Relaxed structures: WMo2

Films of WMo2 with (001) faces were cut to different thicknesses. Each has the bulk's composition, and bare surfaces. Indices refer to the conventional cell of the ordered crystal (Fmmm). On the cubic axes of the simpler crystal in which Mo and W aren't told apart, (001) is of the type {110}. The in-plane lattice was held at the bulk's, and all atoms relaxed.

The (001) surface of WMo2 (Fmmm), 6.7 Å film, relaxed in PBEsol (Quantum ESPRESSO):
3
Lattice="2.7187 0 0 -0.9112 2.5615 0 0 0 17.4436" pbc="T T F"
Mo 0 0 6.578
W 0.904 1.281 8.722
Mo 0 0 10.866

The (001) surface of WMo2 (Fmmm), 20.0 Å film, relaxed in PBEsol (Quantum ESPRESSO):
9
Lattice="2.7187 0 0 -0.9112 2.5615 0 0 0 30.7472" pbc="T T F"
Mo 0 0 6.576
W 0.904 1.281 8.71
Mo 0 0 10.94
Mo 0.904 1.281 13.152
W 0 0 15.374
Mo 0.904 1.281 17.595
Mo 0 0 19.807
W 0.904 1.281 22.037
Mo 0 0 24.171
